Relaxed structures: Hf3S2Se2Te2

In Hf3S2Se2Te2, every Hf atom was replaced by Ti, Ge or Zr. Each began in the structure of Hf3S2Se2Te2, and the atoms and the lattice relaxed within its symmetry.

Hf3S2Se2Te2 (C2/m), relaxed in rev-vdW-DF2 (VASP):
{"group": "C2/m", "cell": {"a": 14.404, "b": 3.76, "c": 9.373, "beta": 109.32}, "sites": [["Hf", "2b", 0, 0.5, 0], ["Hf", "4i", 0.1675, 0, 0.3443], ["S", "4i", 0.1465, 0.5, 0.51], ["Se", "4i", 0.0243, 0, 0.8107], ["Te", "4i", 0.2101, 0.5, 0.1391]]}

Ti3S2Se2Te2 (C2/m), held on the lattice of Hf3S2Se2Te2, relaxed in rev-vdW-DF2 (VASP):
{"group": "C2/m", "cell": {"a": 14.401, "b": 3.76, "c": 9.371, "beta": 109.3}, "sites": [["S", "4i", 0.1521, 0.5, 0.5024], ["Se", "4i", 0.0156, 0, 0.816], ["Te", "4i", 0.2053, 0.5, 0.1437], ["Ti", "2b", 0, 0.5, 0], ["Ti", "4i", 0.1694, 0, 0.3497]]}
